Monoclinic LaAu2ScO4 from first principles

This crystal was built from LaCu2AlO4 (C2/m; itself made from CuAlO2 by substitution) by replacing Cu by Au, then replacing Al by Sc.

Method
Structure relaxed by HSE06 in the program VASP. Also run on that structure: r2SCAN+rVV10 (VASP). Relaxed separately: r2SCAN (VASP) and the machine-learned potential SevenNet-l3i5.

Computing times, on virtual CPUs of a shared AMD EPYC server
Method | k-points | One run
HSE06 (VASP) | 4×2×4 | 16 min on 16 CPUs
r2SCAN (VASP) | 8×5×8 | 4.2 min on 4 CPUs
r2SCAN+rVV10 (VASP) | 8×5×8 | 11 min on 2 CPUs
G0W0@r2SCAN (VASP) | 4×2×4 | 15 min on 16 CPUs
SevenNet-l3i5 | n/a | under 1 s on 1 CPU
One run is the wall time to compute the 8-atom cell from scratch, at fixed geometry with those k-points, plus any analysis of its bands, orbitals and charges, which differs between methods. Semilocal runs correct the energies, forces and stresses of HSE06 (VASP) for a coarse k-mesh, and a single run's time leaves them out.

The HSE06 k-mesh is coarse, which can put its gap about 0.1 eV off.

Structure
The crystal is monoclinic, C2/m (No. 12), with a = 12.154 Å, b = 3.552 Å, c = 6.211 Å, β = 99.2°. Its sites are O 4i (0.0819, 0, 0.227), 4i (0.4179, 0, 0.335); Sc 2c (0, 0, 1/2); Au 4i (0.2505, 0, 0.279); La 2b (0, 1/2, 0). La has 6 O at 2.39 to 2.45 Å; Sc has 6 O at 2.10 to 2.21 Å.

Stability
At 0 K, SevenNet-l3i5 finds a vibration that is very soft or unstable.

Properties
Property | Method and value
Band gap (eV) | HSE06 gives 3.32, r2SCAN gives 2.65, r2SCAN+rVV10 gives 2.63
Formation energy (eV/atom) | HSE06 gives −2.282, r2SCAN gives −2.386, SevenNet-l3i5 gives −2.167
Volume per atom (Å³) | HSE06 gives 16.54, r2SCAN gives 16.56, SevenNet-l3i5 gives 16.95
Bulk modulus (GPa) | SevenNet-l3i5 gives 107
Harmonic-mean electron mass (m_e) | r2SCAN gives 0.430

In HSE06 the gap is indirect.